Relaxed structures: GeSi4C5

Hydrostatic pressure was applied to GeSi4C5. The atoms and the lattice relaxed at each pressure.

GeSi4C5 (R3m), at 1.5 GPa, relaxed in rev-vdW-DF2 (VASP):
{"group": "R3m", "cell": {"a": 2.706, "c": 50.718}, "sites": [["C", "3a", 0, 0, 0.3337], ["C", "3a", 0, 0, 0.5735], ["C", "3a", 0, 0, 0.6765], ["C", "3a", 0, 0, 0.9167], ["C", "3a", 0, 0, 0.947], ["Ge", "3a", 0, 0, 0.1023], ["Si", "3a", 0, 0, 0.1534], ["Si", "3a", 0, 0, 0.2962], ["Si", "3a", 0, 0, 0.5348], ["Si", "3a", 0, 0, 0.7159]]}

GeSi4C5 (R3m), at 3 GPa, relaxed in rev-vdW-DF2 (VASP):
{"group": "R3m", "cell": {"a": 2.697, "c": 50.492}, "sites": [["C", "3a", 0, 0, 0.0531], ["C", "3a", 0, 0, 0.0834], ["C", "3a", 0, 0, 0.3233], ["C", "3a", 0, 0, 0.4267], ["C", "3a", 0, 0, 0.6661], ["Ge", "3a", 0, 0, 0.8978], ["Si", "3a", 0, 0, 0.2838], ["Si", "3a", 0, 0, 0.4655], ["Si", "3a", 0, 0, 0.7038], ["Si", "3a", 0, 0, 0.8467]]}

GeSi4C5 (R3m), at 6 GPa, relaxed in rev-vdW-DF2 (VASP):
{"group": "R3m", "cell": {"a": 2.682, "c": 50.111}, "sites": [["C", "3a", 0, 0, 0.0531], ["C", "3a", 0, 0, 0.0836], ["C", "3a", 0, 0, 0.3229], ["C", "3a", 0, 0, 0.4269], ["C", "3a", 0, 0, 0.6658], ["Ge", "3a", 0, 0, 0.8979], ["Si", "3a", 0, 0, 0.2833], ["Si", "3a", 0, 0, 0.4659], ["Si", "3a", 0, 0, 0.7036], ["Si", "3a", 0, 0, 0.8469]]}
